Relaxed structures: As2S5

The amount of Se in As2S5 was varied, by putting it in place of one S atom (site 2 of 3) in cells of 28 and 14 atoms. In each cell the atoms and the lattice relaxed.

As2S5 (C2/c), relaxed in HSE06+D3(BJ):
{"group": "C2/c", "cell": {"a": 14.076, "b": 8.316, "c": 6.088, "beta": 112.17}, "sites": [["As", "8f", 0.1267, 0.0937, 0.2706], ["S", "4e", 0, 0.0855, 0.75], ["S", "8f", 0.0413, 0.4215, 0.4236], ["S", "8f", 0.223, 0.0819, 0.6693]]}

Se substituting for S (site 2 of 3) in As2S5 (C2/c), 5% Se, relaxed in r2SCAN+D3(BJ):
28
Lattice="-0.0355 -8.6456 0.0551 4.9871 4.305 5.5819 -9.3093 -4.4077 6.0916" pbc="T T T"
S -0.771 -3.561 0.608
S -0.578 -7.924 1.518
As 1.225 -0.763 1.531
S -0.356 -3.672 2.539
S -1.863 -5.039 3.429
S 1.751 -0.656 3.775
S -5.411 -5.027 4.021
As -3.405 -7.928 4.366
S -1.61 -0.776 4.376
As 0.127 0.739 4.458
As -7.039 -3.637 4.701
S 2.139 -5.033 4.788
S -4.994 -9.371 5.027
S -1.466 -5.082 5.366
Se -8.547 -9.455 5.633
S -2.882 -3.648 6.325
S 0.645 0.624 6.701
S -6.5 -3.728 6.94
As 2.667 -5.135 7.027
As -4.478 -9.484 7.272
S -2.744 -7.967 7.359
As -0.949 -0.816 7.358
S 1.057 -3.721 7.704
S -6.103 -8.092 7.965
S -2.513 -3.721 8.267
S -4.036 -5.052 9.137
As -5.577 -8.002 10.212
S -3.783 -0.853 10.212

Se substituting for S (site 2 of 3) in As2S5 (C2/c), 5% Se, relaxed in rVV10:
28
Lattice="-0.0222 -8.5594 0.107 4.9021 4.2211 5.5553 -9.4309 -4.3837 6.3608" pbc="T T T"
S -0.8 -3.498 0.672
As 1.248 -0.761 1.507
S -0.584 -7.785 1.605
S -0.391 -3.632 2.626
S -1.927 -5.046 3.534
S 1.778 -0.687 3.809
S -5.412 -5.033 4.205
S -1.693 -0.849 4.458
As 0.098 0.702 4.512
As -3.52 -7.871 4.56
S 1.986 -5.007 4.826
As -7.08 -3.623 4.89
S -5.161 -9.325 5.217
S -1.532 -5.08 5.495
Se -8.611 -9.366 5.915
S -3.021 -3.635 6.49
S 0.625 0.577 6.809
As 2.524 -5.117 7.117
S -6.536 -3.703 7.187
As -4.647 -9.421 7.522
As -1.028 -0.87 7.454
S -2.85 -7.882 7.564
S 0.851 -3.717 7.815
S -6.314 -8.006 8.22
S -2.663 -3.708 8.457
S -4.194 -5.093 9.354
S -3.974 -0.945 10.421
As -5.788 -7.949 10.529

Se substituting for S (site 2 of 3) in As2S5 (C2/c), 5% Se, relaxed in HSE06+D3(BJ):
28
Lattice="-0.0518 -8.3119 0.0818 4.9409 4.1305 5.4701 -9.2219 -4.2749 6.0038" pbc="T T T"
S -0.786 -3.433 0.596
S -0.589 -7.626 1.522
As 1.224 -0.782 1.49
S -0.34 -3.579 2.533
S -1.876 -4.853 3.362
S 1.728 -0.687 3.726
S -5.365 -4.887 3.986
As -3.4 -7.597 4.329
S -1.596 -0.761 4.301
As 0.132 0.738 4.374
As -6.973 -3.479 4.634
S 2.113 -4.899 4.698
S -4.958 -9.074 4.949
S -1.448 -4.897 5.307
Se -8.462 -9.118 5.583
S -2.873 -3.534 6.209
S 0.634 0.622 6.605
As 2.624 -5 6.925
S -6.446 -3.574 6.86
As -4.455 -9.189 7.182
As -0.931 -0.85 7.22
S -2.734 -7.683 7.263
S 1.035 -3.564 7.564
S -6.058 -7.775 7.843
S -2.473 -3.626 8.159
S -4.03 -4.861 8.97
S -3.747 -0.859 10.036
As -5.551 -7.693 10.082

Se substituting for S (site 2 of 3) in As2S5 (C2/c), 10% Se, relaxed in r2SCAN+D3(BJ):
14
Lattice="2.1767 0.0024 -5.8631 -7.132 -4.3159 0.2388 -7.1589 4.3493 0.2494" pbc="T T T"
S -5.767 0.778 -5.108
As -0.119 -0.756 -4.467
S -9.296 0.669 -4.525
S -5.496 -3.576 -4.154
As -10.91 -0.738 -3.836
S -1.725 0.662 -3.772
S -5.382 0.722 -3.166
S -6.799 -0.702 -2.291
S -10.377 -0.629 -1.595
As -1.189 0.76 -1.529
S -6.613 3.589 -1.214
As -11.995 0.773 -0.907
S -2.808 -0.646 -0.85
Se -6.322 -0.655 -0.21

Se substituting for S (site 2 of 3) in As2S5 (C2/c), 10% Se, relaxed in rVV10:
14
Lattice="2.3045 0.3566 -5.948 -7.2133 -4.3864 0.6283 -7.1509 4.2442 0.1492" pbc="T T T"
S -5.622 1.079 -4.928
As -0.059 -0.504 -4.516
S -9.192 0.916 -4.312
S -5.461 -3.363 -3.793
S -1.726 0.902 -3.768
As -10.791 -0.637 -3.727
S -5.269 0.798 -2.977
S -6.859 -0.582 -2.266
S -10.331 -0.69 -1.403
As -1.261 0.845 -1.443
S -6.599 3.566 -1.375
S -2.858 -0.714 -0.866
As -12.007 0.701 -0.662
Se -6.383 -0.818 -0.158

Se substituting for S (site 2 of 3) in As2S5 (C2/c), 10% Se, relaxed in HSE06+D3(BJ):
14
Lattice="2.1567 0.1221 -5.761 -7.1057 -4.2374 0.3083 -7.0285 4.0906 0.1801" pbc="T T T"
S -5.646 0.804 -4.994
As -0.108 -0.711 -4.385
S -9.207 0.68 -4.419
S -5.494 -3.438 -3.998
As -10.756 -0.809 -3.793
S -1.714 0.698 -3.712
S -5.228 0.61 -3.053
S -6.798 -0.626 -2.304
S -10.255 -0.722 -1.552
As -1.215 0.773 -1.47
S -6.484 3.393 -1.264
S -2.767 -0.717 -0.854
As -11.877 0.665 -0.887
Se -6.295 -0.772 -0.222
